Crystal record: TiCo2PdSi4 (Pm)

TiCo2PdSi4 was built from TiCo2NiSi4 (Pm; itself made from NiSi by substitution) by replacing Ni by Pd.

Method
We optimised the atoms and lattice with plane-wave PBEsol in VASP, keeping the symmetry. For comparison we relaxed it with the machine-learned potential SevenNet-0 and r2SCAN (VASP).

Computing times, on virtual CPUs of a shared Intel Xeon server
Method | k-points | One run
PBEsol (VASP) | 6×12×6 | 1.8 min on 2 CPUs
r2SCAN (VASP) | 6×12×6 | 2.3 min on 8 CPUs
OFR2 (VASP) | 6×12×6 | 94 s on 4 CPUs
SevenNet-0 | n/a | under 1 s on 1 CPU
One run is the wall time to compute the 8-atom cell from scratch, at fixed geometry with those k-points, plus any analysis of its bands, orbitals and charges, which differs between methods.

The cell's proportions changed by 29% as it relaxed. The properties listed below are for a state with no moment on Co. The density of states is a broadened average over interpolated bands, and can be 20% or more from the value at the Fermi level itself.

Structure
The crystal is monoclinic (Pm). Its primitive cell in POSCAR format:
TiCo2PdSi4
1.0
5.8669 0 -0.6305
0 2.873 0
-0.6936 0 6.1867
Si Ti Co Pd
4 1 2 1
Direct
0.8297 0.5 0.5071
0.1872 0 0.4456
0.3138 0.5 0.936
0.6284 0 0.1467
0.5872 0 0.7387
0.4507 0.5 0.3458
0.0307 0 0.7507
0.9724 0.5 0.1294

Stability
At 0 K, SevenNet-0 finds no imaginary vibration in a supercell of 16 atoms.

Properties
Property | Method and value
Formation energy (eV/atom) | PBEsol gives −0.517, SevenNet-0 gives −0.532, r2SCAN gives −0.348
Volume per atom (Å³) | PBEsol gives 12.88, SevenNet-0 gives 13.39, r2SCAN gives 13.03
Bulk modulus (GPa) | SevenNet-0 gives 161
Density of states at E_F (states/eV per atom) | PBEsol gives 0.48, r2SCAN gives 0.43

It has no band gap in PBEsol, and the states at the Fermi level are mainly Co d.